Relaxed structures: KInRuH6

In KInRuH6, every K atom was replaced by Na, Ag, Cs or Tl. Each began in the structure of KInRuH6, and the atoms and the lattice relaxed within its symmetry.

KInRuH6 (P312), relaxed in optB88-vdW (VASP):
{"group": "P312", "cell": {"a": 4.748, "c": 5.991}, "sites": [["H", "6l", 0.0895, 0.378, 0.3156], ["In", "1f", "2/3", "1/3", 0.5], ["K", "1a", 0, 0, 0], ["Ru", "1d", "1/3", "2/3", 0.5]]}

KInRuH6 (P312), relaxed in r2SCAN (our DFT code):
{"group": "P312", "cell": {"a": 4.713, "c": 6.055}, "sites": [["H", "6l", 0.0823, 0.3773, 0.3212], ["In", "1f", "2/3", "1/3", 0.5], ["K", "1a", 0, 0, 0], ["Ru", "1d", "1/3", "2/3", 0.5]]}

KInRuH6 (P312), relaxed in HSE06 (our DFT code):
{"group": "P312", "cell": {"a": 4.708, "c": 6.066}, "sites": [["H", "6l", 0.0777, 0.3786, 0.3218], ["In", "1f", "2/3", "1/3", 0.5], ["K", "1a", 0, 0, 0], ["Ru", "1d", "1/3", "2/3", 0.5]]}

KInRuH6 (P312), relaxed in LDA (SIESTA):
{"group": "P312", "cell": {"a": 4.674, "c": 5.853}, "sites": [["H", "6l", 0.0899, 0.374, 0.3142], ["In", "1f", "2/3", "1/3", 0.5], ["K", "1a", 0, 0, 0], ["Ru", "1d", "1/3", "2/3", 0.5]]}

NaInRuH6 (P312), unstable to distortion according to a learned potential, relaxed in optB88-vdW (VASP):
{"group": "P312", "cell": {"a": 4.727, "c": 5.238}, "sites": [["H", "6l", 0.0888, 0.3795, 0.2867], ["In", "1f", "2/3", "1/3", 0.5], ["Na", "1a", 0, 0, 0], ["Ru", "1d", "1/3", "2/3", 0.5]]}

NaInRuH6 (P312), unstable to distortion according to a learned potential, relaxed in HSE06 (our DFT code):
{"group": "P312", "cell": {"a": 4.684, "c": 5.32}, "sites": [["H", "6l", 0.0777, 0.3798, 0.2947], ["In", "1f", "2/3", "1/3", 0.5], ["Na", "1a", 0, 0, 0], ["Ru", "1d", "1/3", "2/3", 0.5]]}

NaInRuH6 (P312), unstable to distortion according to a learned potential, relaxed in LDA (SIESTA):
{"group": "P312", "cell": {"a": 4.659, "c": 5.188}, "sites": [["H", "6l", 0.0876, 0.3783, 0.2872], ["In", "1f", "2/3", "1/3", 0.5], ["Na", "1a", 0, 0, 0], ["Ru", "1d", "1/3", "2/3", 0.5]]}

AgInRuH6 (P312), unstable to distortion according to a learned potential, relaxed in optB88-vdW (VASP):
{"group": "P312", "cell": {"a": 4.721, "c": 4.782}, "sites": [["Ag", "1a", 0, 0, 0], ["H", "6l", 0.0931, 0.375, 0.2609], ["In", "1f", "2/3", "1/3", 0.5], ["Ru", "1d", "1/3", "2/3", 0.5]]}

AgInRuH6 (P312), unstable to distortion according to a learned potential, relaxed in HSE06 (our DFT code):
{"group": "P312", "cell": {"a": 4.679, "c": 4.834}, "sites": [["Ag", "1a", 0, 0, 0], ["H", "6l", 0.081, 0.3773, 0.2699], ["In", "1f", "2/3", "1/3", 0.5], ["Ru", "1d", "1/3", "2/3", 0.5]]}

CsInRuH6 (P312), relaxed in optB88-vdW (VASP):
{"group": "P312", "cell": {"a": 4.756, "c": 6.718}, "sites": [["Cs", "1a", 0, 0, 0], ["H", "6l", 0.0919, 0.3762, 0.3361], ["In", "1f", "2/3", "1/3", 0.5], ["Ru", "1d", "1/3", "2/3", 0.5]]}

CsInRuH6 (P312), relaxed in HSE06 (our DFT code):
{"group": "P312", "cell": {"a": 4.724, "c": 6.752}, "sites": [["Cs", "1a", 0, 0, 0], ["H", "6l", 0.0793, 0.3775, 0.3404], ["In", "1f", "2/3", "1/3", 0.5], ["Ru", "1d", "1/3", "2/3", 0.5]]}

CsInRuH6 (P312), relaxed in LDA (SIESTA):
{"group": "P312", "cell": {"a": 4.685, "c": 6.523}, "sites": [["Cs", "1a", 0, 0, 0], ["H", "6l", 0.0924, 0.3724, 0.3338], ["In", "1f", "2/3", "1/3", 0.5], ["Ru", "1d", "1/3", "2/3", 0.5]]}

TlInRuH6 (P312), relaxed in optB88-vdW (VASP):
{"group": "P312", "cell": {"a": 4.733, "c": 5.948}, "sites": [["H", "6l", 0.0946, 0.3763, 0.3111], ["In", "1f", "2/3", "1/3", 0.5], ["Ru", "1d", "1/3", "2/3", 0.5], ["Tl", "1a", 0, 0, 0]]}

TlInRuH6 (P312), relaxed in r2SCAN (our DFT code):
{"group": "P312", "cell": {"a": 4.696, "c": 5.963}, "sites": [["H", "6l", 0.0858, 0.3759, 0.3153], ["In", "1f", "2/3", "1/3", 0.5], ["Ru", "1d", "1/3", "2/3", 0.5], ["Tl", "1a", 0, 0, 0]]}

TlInRuH6 (P312), relaxed in HSE06 (our DFT code):
{"group": "P312", "cell": {"a": 4.693, "c": 6.031}, "sites": [["H", "6l", 0.0814, 0.3765, 0.3184], ["In", "1f", "2/3", "1/3", 0.5], ["Ru", "1d", "1/3", "2/3", 0.5], ["Tl", "1a", 0, 0, 0]]}

TlInRuH6 (P312), relaxed in LDA (SIESTA):
{"group": "P312", "cell": {"a": 4.666, "c": 5.645}, "sites": [["H", "6l", 0.0951, 0.3758, 0.301], ["In", "1f", "2/3", "1/3", 0.5], ["Ru", "1d", "1/3", "2/3", 0.5], ["Tl", "1a", 0, 0, 0]]}

AgInRuH6 (P312), held on the lattice of KInRuH6, relaxed in PBEsol (our DFT code) (doubtful: a control may not isolate what it is meant to, or may not be quite as described):
{"group": "P312", "cell": {"a": 4.695, "c": 6.044}, "sites": [["Ag", "1a", 0, 0, 0], ["H", "6l", 0.1787, 0.3624, 0.6883], ["In", "1f", "2/3", "1/3", 0.5], ["Ru", "1d", "1/3", "2/3", 0.5]]}

AgInRuH6 (P312), held on the lattice of KInRuH6, relaxed in optB88-vdW (VASP) (doubtful: a control may not isolate what it is meant to, or may not be quite as described):
{"group": "P312", "cell": {"a": 4.747, "c": 5.991}, "sites": [["Ag", "1a", 0, 0, 0], ["H", "6l", 0.1787, 0.3667, 0.6931], ["In", "1f", "2/3", "1/3", 0.5], ["Ru", "1d", "1/3", "2/3", 0.5]]}

AgInRuH6 (P312), held on the lattice of KInRuH6, relaxed in r2SCAN (our DFT code) (doubtful: this method may have relaxed the cell to another structure than the given one):
{"group": "P312", "cell": {"a": 4.713, "c": 6.054}, "sites": [["Ag", "1a", 0, 0, 0], ["H", "6l", 0.0944, 0.3699, 0.6854], ["In", "1f", "2/3", "1/3", 0.5], ["Ru", "1d", "1/3", "2/3", 0.5]]}

AgInRuH6 (P312), held on the lattice of KInRuH6, relaxed in HSE06 (our DFT code) (doubtful: this method may have relaxed the cell to another structure than the given one):
{"group": "P312", "cell": {"a": 4.708, "c": 6.066}, "sites": [["Ag", "1a", 0, 0, 0], ["H", "6l", 0.0888, 0.3711, 0.6832], ["In", "1f", "2/3", "1/3", 0.5], ["Ru", "1d", "1/3", "2/3", 0.5]]}

AgInRuH6 (P312), held on the lattice of KInRuH6, relaxed in LDA (SIESTA) (doubtful: this method may have relaxed the cell to another structure than the given one):
{"group": "P312", "cell": {"a": 4.674, "c": 5.851}, "sites": [["Ag", "1a", 0, 0, 0], ["H", "6l", 0.1089, 0.3654, 0.304], ["In", "1f", "2/3", "1/3", 0.5], ["Ru", "1d", "1/3", "2/3", 0.5]]}
